Relaxed structures: Rh

The outermost plane of Rh on both faces of a (110) film of Rh was replaced by Ni, Ru or Ag. The film has 10 atoms in its cell. They relaxed, at the in-plane lattice that an earlier step gave it.

A (110) film of Rh, about 13 Å thick, relaxed in PBEsol (VASP):
10
Lattice="2.6725 0 0 0 3.7795 0 0 0 25.0262" pbc="T T F"
Rh 1.336 1.89 6.611
Rh 0 0 7.806
Rh 1.336 1.89 9.185
Rh 0 0 10.521
Rh 1.336 1.89 11.834
Rh 0 0 13.192
Rh 1.336 1.89 14.505
Rh 0 0 15.841
Rh 1.336 1.89 17.22
Rh 0 0 18.415

A (110) film of Rh, about 13 Å thick, with Ni for the outermost Rh, spin-polarized, relaxed in PBEsol (VASP):
10
Lattice="2.6725 0 0 0 3.7795 0 0 0 24.8027" pbc="T T F"
Ni 1.336 1.89 6.646
Rh 0 0 7.699
Rh 1.336 1.89 9.088
Rh 0 0 10.405
Rh 1.336 1.89 11.728
Rh 0 0 13.075
Rh 1.336 1.89 14.397
Rh 0 0 15.714
Rh 1.336 1.89 17.103
Ni 0 0 18.157

A (110) film of Rh, about 13 Å thick, with Ru for the outermost Rh, relaxed in PBEsol (VASP):
10
Lattice="2.6725 0 0 0 3.7795 0 0 0 24.8027" pbc="T T F"
Ru 1.336 1.89 6.527
Rh 0 0 7.611
Rh 1.336 1.89 9.076
Rh 0 0 10.397
Rh 1.336 1.89 11.713
Rh 0 0 13.089
Rh 1.336 1.89 14.405
Rh 0 0 15.727
Rh 1.336 1.89 17.192
Ru 0 0 18.276

A (110) film of Rh, about 13 Å thick, with Ag for the outermost Rh, relaxed in PBEsol (VASP):
10
Lattice="2.6725 0 0 0 3.7795 0 0 0 24.8027" pbc="T T F"
Ag 1.336 1.89 6.246
Rh 0 0 7.778
Rh 1.336 1.89 9.077
Rh 0 0 10.416
Rh 1.336 1.89 11.742
Rh 0 0 13.061
Rh 1.336 1.89 14.387
Rh 0 0 15.726
Rh 1.336 1.89 17.024
Ag 0 0 18.556
